Crystal record: Be5Cu (F-43m)

This crystal was derived from Be5Pd (F-43m) by replacing Pd by Cu.

The geometry is from r2SCAN (our DFT code, 500 eV cutoff) under symmetry constraints. Values from the hybrid HSE06 (our DFT code) follow a separate relaxation.

Computing times, on virtual CPUs of a shared AMD EPYC server
Method | k-points | One run
r2SCAN (our DFT code) | 11×11×11 | 12 s on 1 CPU
OFR2 (VASP) | 11×11×11 | not given
TPSS (VASP) | 11×11×11 | not given
HSE06 (our DFT code) | 9×9×9 | 41 s on 2 CPUs
RPA@r2SCAN (VASP) | n/a | not given
One run is the wall time to compute the 6-atom cell from scratch, at fixed geometry with those k-points, plus any analysis of its bands, orbitals and charges, which differs between methods. The RPA's time for a cell covers about twenty starts of its program, on the primitive cell and several k-meshes, which count as one run.

The plasma energy is the unscreened one, from the bands' slopes on the Fermi surface, which was sampled on a fine grid of its own, and not on the k-mesh. It is not the plasmon's energy, which is shifted by transitions between bands. Among metals that have been measured, Drude fits to optical data mostly come within 10% of such values for simple and noble metals. They are up to about 40% lower for transition metals and their compounds, and lower still for strongly correlated ones. The resistivity is only the part that phonons cause in a perfect, ordered crystal, by the Boltzmann equation with harmonic phonons and no thermal expansion. In tests, half of 74 compounds measured 1.1 to 2 times r2SCAN's value, or 1.2 to 2.1 times PBEsol's, in part from their defects. A quarter measured more, carbides often several times as much, and a few about a third less than was computed. HSE06 tends to make a metal's bands too wide and its moments too large, so a GGA is often nearer to measurement.

data_Be5Cu
_symmetry_space_group_name_H-M 'F-43m'
_symmetry_Int_Tables_number 216
_cell_length_a 5.88
_cell_length_b 5.88
_cell_length_c 5.88
_cell_angle_alpha 90
_cell_angle_beta 90
_cell_angle_gamma 90
loop_
_atom_site_label
_atom_site_fract_x
_atom_site_fract_y
_atom_site_fract_z
Be1 0.25 0.25 0.25
Be2 0.125 0.125 0.625
Cu1 0 0 0

At 0 K, r2SCAN finds no imaginary vibration in a supercell of 384 atoms. The RPA's numerical error is about 5 meV per atom in a crystal with a clear gap and 15 in one without, or at times three times that, so it doesn't resolve smaller differences. In RPA@r2SCAN (VASP), at the r2SCAN geometry, this crystal's formation energy from the elements is −0.054 eV/atom.

Method | Formation energy (eV/atom) | Volume per atom (Å³) | Resistivity from phonons at 300 K (mean over directions), in μΩ cm | Drude plasma energy (mean over directions), in eV
r2SCAN | −0.068 | 8.47 | 7.00 | 6.27
HSE06 | −0.051 | 8.52 | n/a | n/a

It has no band gap in r2SCAN, and the states at the Fermi level are mainly Be p. It has none in HSE06 either.